Relaxed structures: AlIn14Ga9Se24

A second Al atom was put on In sites at different distances from the first, in Al-doped In5Ga3Se8. All runs used one cell of 48 atoms, in which the atoms and the lattice relaxed.

AlIn14Ga9Se24 (P31m), relaxed in r2SCAN+D3(BJ):
{"group": "P31m", "cell": {"a": 6.763, "c": 33.211}, "sites": [["Al", "1a", 0, 0, 0.4504], ["Ga", "1a", 0, 0, 0.0402], ["Ga", "1a", 0, 0, 0.9668], ["Ga", "2b", "1/3", "2/3", 0.0402], ["Ga", "2b", "1/3", "2/3", 0.9668], ["Ga", "3c", 0, 0.3338, 0.2028], ["In", "1a", 0, 0, 0.5317], ["In", "2b", "1/3", "2/3", 0.4575], ["In", "2b", "1/3", "2/3", 0.5409], ["In", "3c", 0, 0.3338, 0.7135], ["In", "3c", 0, 0.3338, 0.7972], ["In", "3c", 0, 0.3342, 0.2815], ["Se", "1a", 0, 0, 0.1701], ["Se", "1a", 0, 0, 0.3211], ["Se", "1a", 0, 0, 0.6738], ["Se", "1a", 0, 0, 0.8371], ["Se", "2b", "1/3", "2/3", 0.1698], ["Se", "2b", "1/3", "2/3", 0.3216], ["Se", "2b", "1/3", "2/3", 0.6735], ["Se", "2b", "1/3", "2/3", 0.8373], ["Se", "3c", 0, 0.6667, 0.9342], ["Se", "3c", 0, 0.6667, 0.0729], ["Se", "3c", 0, 0.679, 0.5777], ["Se", "3c", 0, 0.6802, 0.4181]]}

AlIn14Ga9Se24 (P31m), relaxed in rVV10:
{"group": "P31m", "cell": {"a": 6.931, "c": 32.898}, "sites": [["Al", "1a", 0, 0, 0.5511], ["Ga", "1a", 0, 0, 0.0343], ["Ga", "1a", 0, 0, 0.9587], ["Ga", "2b", "1/3", "2/3", 0.0343], ["Ga", "2b", "1/3", "2/3", 0.9587], ["Ga", "3c", 0, 0.666, 0.7982], ["In", "1a", 0, 0, 0.468], ["In", "2b", "1/3", "2/3", 0.4576], ["In", "2b", "1/3", "2/3", 0.5434], ["In", "3c", 0, 0.6653, 0.7172], ["In", "3c", 0, 0.6662, 0.2017], ["In", "3c", 0, 0.6663, 0.2877], ["Se", "1a", 0, 0, 0.161], ["Se", "1a", 0, 0, 0.3284], ["Se", "1a", 0, 0, 0.677], ["Se", "1a", 0, 0, 0.8318], ["Se", "2b", "1/3", "2/3", 0.1607], ["Se", "2b", "1/3", "2/3", 0.3287], ["Se", "2b", "1/3", "2/3", 0.6761], ["Se", "2b", "1/3", "2/3", 0.8322], ["Se", "3c", 0, 0.3184, 0.5838], ["Se", "3c", 0, 0.3199, 0.4203], ["Se", "3c", 0, 0.3333, 0.925], ["Se", "3c", 0, 0.3333, 0.0679]]}

AlIn14Ga9Se24 (P31m), relaxed in r2SCAN+D4:
{"group": "P31m", "cell": {"a": 6.77, "c": 33.399}, "sites": [["Al", "1a", 0, 0, 0.5494], ["Ga", "1a", 0, 0, 0.0329], ["Ga", "1a", 0, 0, 0.9599], ["Ga", "2b", "1/3", "2/3", 0.0329], ["Ga", "2b", "1/3", "2/3", 0.9599], ["Ga", "3c", 0, 0.6662, 0.7972], ["In", "1a", 0, 0, 0.4685], ["In", "2b", "1/3", "2/3", 0.4593], ["In", "2b", "1/3", "2/3", 0.5424], ["In", "3c", 0, 0.6659, 0.7189], ["In", "3c", 0, 0.6662, 0.2861], ["In", "3c", 0, 0.6662, 0.2028], ["Se", "1a", 0, 0, 0.1631], ["Se", "1a", 0, 0, 0.3256], ["Se", "1a", 0, 0, 0.6796], ["Se", "1a", 0, 0, 0.8298], ["Se", "2b", "1/3", "2/3", 0.1629], ["Se", "2b", "1/3", "2/3", 0.326], ["Se", "2b", "1/3", "2/3", 0.6791], ["Se", "2b", "1/3", "2/3", 0.8301], ["Se", "3c", 0, 0.3197, 0.5816], ["Se", "3c", 0, 0.3209, 0.4227], ["Se", "3c", 0, 0.3333, 0.9274], ["Se", "3c", 0, 0.3333, 0.0653]]}

Al2In13Ga9Se24 (P31m), close pair, relaxed in r2SCAN+D3(BJ):
{"group": "P31m", "cell": {"a": 6.748, "c": 33.154}, "sites": [["Al", "1a", 0, 0, 0.4576], ["Al", "1a", 0, 0, 0.5375], ["Ga", "1a", 0, 0, 0.0401], ["Ga", "1a", 0, 0, 0.9666], ["Ga", "2b", "1/3", "2/3", 0.0401], ["Ga", "2b", "1/3", "2/3", 0.9666], ["Ga", "3c", 0, 0.3342, 0.2036], ["In", "2b", "1/3", "2/3", 0.456], ["In", "2b", "1/3", "2/3", 0.539], ["In", "3c", 0, 0.3345, 0.2824], ["In", "3c", 0, 0.3345, 0.7963], ["In", "3c", 0, 0.3348, 0.7125], ["Se", "1a", 0, 0, 0.1707], ["Se", "1a", 0, 0, 0.322], ["Se", "1a", 0, 0, 0.6729], ["Se", "1a", 0, 0, 0.8362], ["Se", "2b", "1/3", "2/3", 0.1703], ["Se", "2b", "1/3", "2/3", 0.3228], ["Se", "2b", "1/3", "2/3", 0.6719], ["Se", "2b", "1/3", "2/3", 0.8368], ["Se", "3c", 0, 0.6667, 0.0729], ["Se", "3c", 0, 0.6667, 0.9338], ["Se", "3c", 0, 0.6895, 0.5756], ["Se", "3c", 0, 0.6896, 0.4195]]}

Al2In13Ga9Se24 (P31m), close pair, relaxed in rVV10:
{"group": "P31m", "cell": {"a": 6.908, "c": 32.892}, "sites": [["Al", "1a", 0, 0, 0.4571], ["Al", "1a", 0, 0, 0.5377], ["Ga", "1a", 0, 0, 0.0412], ["Ga", "1a", 0, 0, 0.9656], ["Ga", "2b", "1/3", "2/3", 0.0412], ["Ga", "2b", "1/3", "2/3", 0.9656], ["Ga", "3c", 0, 0.3344, 0.2026], ["In", "2b", "1/3", "2/3", 0.4548], ["In", "2b", "1/3", "2/3", 0.54], ["In", "3c", 0, 0.3345, 0.7973], ["In", "3c", 0, 0.3348, 0.2836], ["In", "3c", 0, 0.3349, 0.7113], ["Se", "1a", 0, 0, 0.1689], ["Se", "1a", 0, 0, 0.3239], ["Se", "1a", 0, 0, 0.6709], ["Se", "1a", 0, 0, 0.838], ["Se", "2b", "1/3", "2/3", 0.1683], ["Se", "2b", "1/3", "2/3", 0.325], ["Se", "2b", "1/3", "2/3", 0.6698], ["Se", "2b", "1/3", "2/3", 0.8386], ["Se", "3c", 0, 0.6667, 0.0751], ["Se", "3c", 0, 0.6667, 0.9318], ["Se", "3c", 0, 0.6919, 0.5771], ["Se", "3c", 0, 0.6919, 0.4177]]}

Al2In13Ga9Se24 (P31m), close pair, relaxed in r2SCAN+D4:
{"group": "P31m", "cell": {"a": 6.755, "c": 33.337}, "sites": [["Al", "1a", 0, 0, 0.4628], ["Al", "1a", 0, 0, 0.5423], ["Ga", "1a", 0, 0, 0.0331], ["Ga", "1a", 0, 0, 0.9599], ["Ga", "2b", "1/3", "2/3", 0.0331], ["Ga", "2b", "1/3", "2/3", 0.9599], ["Ga", "3c", 0, 0.6659, 0.7965], ["In", "2b", "1/3", "2/3", 0.4613], ["In", "2b", "1/3", "2/3", 0.5439], ["In", "3c", 0, 0.6655, 0.2871], ["In", "3c", 0, 0.6657, 0.7181], ["In", "3c", 0, 0.6657, 0.2037], ["Se", "1a", 0, 0, 0.164], ["Se", "1a", 0, 0, 0.3266], ["Se", "1a", 0, 0, 0.6787], ["Se", "1a", 0, 0, 0.8292], ["Se", "2b", "1/3", "2/3", 0.1635], ["Se", "2b", "1/3", "2/3", 0.3273], ["Se", "2b", "1/3", "2/3", 0.678], ["Se", "2b", "1/3", "2/3", 0.8296], ["Se", "3c", 0, 0.3104, 0.5802], ["Se", "3c", 0, 0.3105, 0.4249], ["Se", "3c", 0, 0.3333, 0.0657], ["Se", "3c", 0, 0.3333, 0.9273]]}

Al2In13Ga9Se24 (P31m), middle pair, relaxed in r2SCAN+D3(BJ):
{"group": "P31m", "cell": {"a": 6.741, "c": 33.171}, "sites": [["Al", "2b", "1/3", "2/3", 0.5475], ["Ga", "1a", 0, 0, 0.0332], ["Ga", "1a", 0, 0, 0.9598], ["Ga", "2b", "1/3", "2/3", 0.0332], ["Ga", "2b", "1/3", "2/3", 0.9598], ["Ga", "3c", 0, 0.6672, 0.7963], ["In", "1a", 0, 0, 0.4569], ["In", "1a", 0, 0, 0.5405], ["In", "2b", "1/3", "2/3", 0.4669], ["In", "3c", 0, 0.667, 0.2874], ["In", "3c", 0, 0.6671, 0.2036], ["In", "3c", 0, 0.6676, 0.7175], ["Se", "1a", 0, 0, 0.1631], ["Se", "1a", 0, 0, 0.3278], ["Se", "1a", 0, 0, 0.6769], ["Se", "1a", 0, 0, 0.8296], ["Se", "2b", "1/3", "2/3", 0.1633], ["Se", "2b", "1/3", "2/3", 0.3274], ["Se", "2b", "1/3", "2/3", 0.6775], ["Se", "2b", "1/3", "2/3", 0.8293], ["Se", "3c", 0, 0.3333, 0.066], ["Se", "3c", 0, 0.3334, 0.9268], ["Se", "3c", 0, 0.3464, 0.4234], ["Se", "3c", 0, 0.3488, 0.5797]]}

Al2In13Ga9Se24 (P31m), middle pair, relaxed in rVV10:
{"group": "P31m", "cell": {"a": 6.9, "c": 32.937}, "sites": [["Al", "2b", "1/3", "2/3", 0.4513], ["Ga", "1a", 0, 0, 0.0412], ["Ga", "1a", 0, 0, 0.9658], ["Ga", "2b", "1/3", "2/3", 0.0412], ["Ga", "2b", "1/3", "2/3", 0.9657], ["Ga", "3c", 0, 0.3326, 0.2028], ["In", "1a", 0, 0, 0.459], ["In", "1a", 0, 0, 0.545], ["In", "2b", "1/3", "2/3", 0.5335], ["In", "3c", 0, 0.3319, 0.2836], ["In", "3c", 0, 0.3331, 0.7974], ["In", "3c", 0, 0.3333, 0.7115], ["Se", "1a", 0, 0, 0.1684], ["Se", "1a", 0, 0, 0.3253], ["Se", "1a", 0, 0, 0.6703], ["Se", "1a", 0, 0, 0.8387], ["Se", "2b", "1/3", "2/3", 0.1688], ["Se", "2b", "1/3", "2/3", 0.3244], ["Se", "2b", "1/3", "2/3", 0.6705], ["Se", "2b", "1/3", "2/3", 0.8386], ["Se", "3c", 0, 0.6493, 0.4187], ["Se", "3c", 0, 0.6525, 0.5784], ["Se", "3c", 0, 0.6666, 0.0752], ["Se", "3c", 0, 0.6667, 0.9319]]}

Al2In13Ga9Se24 (P31m), middle pair, relaxed in r2SCAN+D4:
{"group": "P31m", "cell": {"a": 6.749, "c": 33.354}, "sites": [["Al", "2b", "1/3", "2/3", 0.5474], ["Ga", "1a", 0, 0, 0.0329], ["Ga", "1a", 0, 0, 0.9598], ["Ga", "2b", "1/3", "2/3", 0.0329], ["Ga", "2b", "1/3", "2/3", 0.9598], ["Ga", "3c", 0, 0.6672, 0.7964], ["In", "1a", 0, 0, 0.4572], ["In", "1a", 0, 0, 0.5404], ["In", "2b", "1/3", "2/3", 0.4671], ["In", "3c", 0, 0.6669, 0.2869], ["In", "3c", 0, 0.667, 0.2035], ["In", "3c", 0, 0.6675, 0.718], ["Se", "1a", 0, 0, 0.1633], ["Se", "1a", 0, 0, 0.327], ["Se", "1a", 0, 0, 0.6777], ["Se", "1a", 0, 0, 0.8295], ["Se", "2b", "1/3", "2/3", 0.1635], ["Se", "2b", "1/3", "2/3", 0.3268], ["Se", "2b", "1/3", "2/3", 0.6782], ["Se", "2b", "1/3", "2/3", 0.8292], ["Se", "3c", 0, 0.3333, 0.0655], ["Se", "3c", 0, 0.3334, 0.9271], ["Se", "3c", 0, 0.3463, 0.4239], ["Se", "3c", 0, 0.349, 0.5794]]}

Al2In13Ga9Se24 (P3), far pair, relaxed in r2SCAN+D3(BJ):
{"group": "P3", "cell": {"a": 6.74, "c": 33.187}, "sites": [["Al", "1a", 0, 0, 0.4495], ["Al", "1c", "2/3", "1/3", 0.5454], ["Ga", "1a", 0, 0, 0.0401], ["Ga", "1a", 0, 0, 0.9667], ["Ga", "1b", "1/3", "2/3", 0.0401], ["Ga", "1b", "1/3", "2/3", 0.9667], ["Ga", "1c", "2/3", "1/3", 0.0401], ["Ga", "1c", "2/3", "1/3", 0.9667], ["Ga", "3d", 0.0003, 0.3339, 0.2035], ["In", "1a", 0, 0, 0.5306], ["In", "1b", "1/3", "2/3", 0.4558], ["In", "1b", "1/3", "2/3", 0.5391], ["In", "1c", "2/3", "1/3", 0.4643], ["In", "3d", 0.0003, 0.3343, 0.2823], ["In", "3d", 0.0007, 0.3338, 0.7964], ["In", "3d", 0.0011, 0.3338, 0.7126], ["Se", "1a", 0, 0, 0.1705], ["Se", "1a", 0, 0, 0.3221], ["Se", "1a", 0, 0, 0.6724], ["Se", "1a", 0, 0, 0.8366], ["Se", "1b", "1/3", "2/3", 0.1702], ["Se", "1b", "1/3", "2/3", 0.3227], ["Se", "1b", "1/3", "2/3", 0.672], ["Se", "1b", "1/3", "2/3", 0.8368], ["Se", "1c", "2/3", "1/3", 0.1704], ["Se", "1c", "2/3", "1/3", 0.3224], ["Se", "1c", "2/3", "1/3", 0.6727], ["Se", "1c", "2/3", "1/3", 0.8365], ["Se", "3d", 0.3293, 0.3183, 0.4193], ["Se", "3d", 0.3333, 0.3333, 0.073], ["Se", "3d", 0.3333, 0.3333, 0.9338], ["Se", "3d", 0.3375, 0.3225, 0.5757]]}

Al2In13Ga9Se24 (P3), far pair, relaxed in rVV10:
{"group": "P3", "cell": {"a": 6.899, "c": 32.954}, "sites": [["Al", "1a", 0, 0, 0.4531], ["Al", "1b", "1/3", "2/3", 0.5522], ["Ga", "1a", 0, 0, 0.0343], ["Ga", "1a", 0, 0, 0.9589], ["Ga", "1b", "1/3", "2/3", 0.0343], ["Ga", "1b", "1/3", "2/3", 0.9589], ["Ga", "1c", "2/3", "1/3", 0.0343], ["Ga", "1c", "2/3", "1/3", 0.9589], ["Ga", "3d", 0.3336, 0.3329, 0.7974], ["In", "1a", 0, 0, 0.5359], ["In", "1b", "1/3", "2/3", 0.4693], ["In", "1c", "2/3", "1/3", 0.4599], ["In", "1c", "2/3", "1/3", 0.5453], ["In", "3d", 0.3335, 0.3322, 0.7166], ["In", "3d", 0.3341, 0.3338, 0.2027], ["In", "3d", 0.3347, 0.3345, 0.2885], ["Se", "1a", 0, 0, 0.1617], ["Se", "1a", 0, 0, 0.3291], ["Se", "1a", 0, 0, 0.6754], ["Se", "1a", 0, 0, 0.8316], ["Se", "1b", "1/3", "2/3", 0.1615], ["Se", "1b", "1/3", "2/3", 0.3298], ["Se", "1b", "1/3", "2/3", 0.6761], ["Se", "1b", "1/3", "2/3", 0.8313], ["Se", "1c", "2/3", "1/3", 0.1613], ["Se", "1c", "2/3", "1/3", 0.33], ["Se", "1c", "2/3", "1/3", 0.6752], ["Se", "1c", "2/3", "1/3", 0.8317], ["Se", "3d", 0, 0.3334, 0.9249], ["Se", "3d", 0.0115, 0.3284, 0.4227], ["Se", "3d", 0.0164, 0.3383, 0.5825], ["Se", "3d", 0.3333, 0, 0.0681]]}

Al2In13Ga9Se24 (P3), far pair, relaxed in r2SCAN+D4:
{"group": "P3", "cell": {"a": 6.748, "c": 33.371}, "sites": [["Al", "1a", 0, 0, 0.4496], ["Al", "1c", "2/3", "1/3", 0.5452], ["Ga", "1a", 0, 0, 0.04], ["Ga", "1a", 0, 0, 0.967], ["Ga", "1b", "1/3", "2/3", 0.04], ["Ga", "1b", "1/3", "2/3", 0.967], ["Ga", "1c", "2/3", "1/3", 0.04], ["Ga", "1c", "2/3", "1/3", 0.967], ["Ga", "3d", 0.0003, 0.3338, 0.2034], ["In", "1a", 0, 0, 0.5305], ["In", "1b", "1/3", "2/3", 0.4559], ["In", "1b", "1/3", "2/3", 0.5388], ["In", "1c", "2/3", "1/3", 0.4644], ["In", "3d", 0.0003, 0.3342, 0.2818], ["In", "3d", 0.0006, 0.3337, 0.7964], ["In", "3d", 0.0009, 0.3336, 0.713], ["Se", "1a", 0, 0, 0.1706], ["Se", "1a", 0, 0, 0.3214], ["Se", "1a", 0, 0, 0.673], ["Se", "1a", 0, 0, 0.8364], ["Se", "1b", "1/3", "2/3", 0.1703], ["Se", "1b", "1/3", "2/3", 0.3219], ["Se", "1b", "1/3", "2/3", 0.6728], ["Se", "1b", "1/3", "2/3", 0.8366], ["Se", "1c", "2/3", "1/3", 0.1705], ["Se", "1c", "2/3", "1/3", 0.3217], ["Se", "1c", "2/3", "1/3", 0.6733], ["Se", "1c", "2/3", "1/3", 0.8363], ["Se", "3d", 0.3291, 0.3182, 0.4196], ["Se", "3d", 0.3333, 0.3333, 0.0727], ["Se", "3d", 0.3333, 0.3333, 0.9344], ["Se", "3d", 0.3377, 0.3226, 0.5752]]}
